Monoclinic Na2KPdCl5F from first principles

This crystal was built from Rb2KPdF6 (I4/m) by replacing 83.3% of the F by Cl in an ordered pattern, then replacing Rb by Na.

Method
We optimised the atoms and lattice with plane-wave r2SCAN, keeping the symmetry. For comparison we relaxed it with the hybrid HSE06 and PBEsol.

Computing times, on virtual CPUs of a shared AMD EPYC server
Method | k-points | One run
r2SCAN | 6×6×6 | 3 min on 1 CPU
PBEsol | 6×6×6 | 88 s on 1 CPU
r2SCAN+SOC | 6×6×6 | 3.2 min on 2 CPUs
HSE06 | 6×6×6 | 89 s on 8 CPUs
PBEsol+DMFT (w2dynamics) | 6×6×6 | not given
One run is the wall time to compute the 10-atom cell from scratch, at fixed geometry with those k-points, plus any analysis of its bands, orbitals and charges, which differs between methods. DMFT's k-points and times are for primitive cells, which can have fewer atoms, and one run covers its bands and all the iterations of its loop.

The cell's proportions changed by 38% as it relaxed. A machine-learned potential finds that this structure, once disturbed, distorts and gains at least 51 meV per atom. HSE06 tends to make a metal's bands too wide and its moments too large, so a GGA is often nearer to measurement. The density of states is a broadened average over interpolated bands, and can be 20% or more from the value at the Fermi level itself.

Structure
data_Na2KPdCl5F
_symmetry_space_group_name_H-M 'Cm'
_symmetry_Int_Tables_number 8
_cell_length_a 8.628
_cell_length_b 10.439
_cell_length_c 5.805
_cell_angle_alpha 90
_cell_angle_beta 113.79
_cell_angle_gamma 90
loop_
_atom_site_label
_atom_site_fract_x
_atom_site_fract_y
_atom_site_fract_z
Cl1 0.4742 0.2237 0.9477
Cl2 0.1639 0 0.6243
Cl3 0.7687 0 0.36
F1 0.6215 0 0.7697
Cl4 0.3492 0 0.2456
K1 0.9621 0 0.0135
Na1 0.1044 0.3114 0.5595
Pd1 0.4775 0 0.9725

Properties
Property | Method and value
Formation energy (eV/atom) | r2SCAN gives −1.603, HSE06 gives −1.459, PBEsol gives −1.426
Volume per atom (Å³) | r2SCAN gives 23.92, HSE06 gives 24.49, PBEsol gives 23.29
Density of states at E_F (states/eV per atom) | r2SCAN gives 0.24, HSE06 gives 0.16, PBEsol gives 0.22
Highest phonon at Γ (cm⁻¹) | r2SCAN gives 441, PBEsol gives 436

It has no band gap in r2SCAN, and the states at the Fermi level are mainly Cl p and Pd d. It has none in HSE06 either. Dynamical mean-field theory (PBEsol+DMFT in w2dynamics; U = 5.2 eV and J = 0.7 eV on Pd d; a static U of 4 eV on Cl p and 12 eV on F p) describes the paramagnet at 600 K. Such results depend on U and J, and some true Mott insulators stay metals. The paramagnet is a bad metal, in which d electrons of Pd scatter too strongly to form quasiparticles, so it has no mass enhancement. It has no large unscreened d moment.

Stability
At 0 K, r2SCAN finds it unstable, with imaginary vibration at the zone centre (down to 38i cm⁻¹).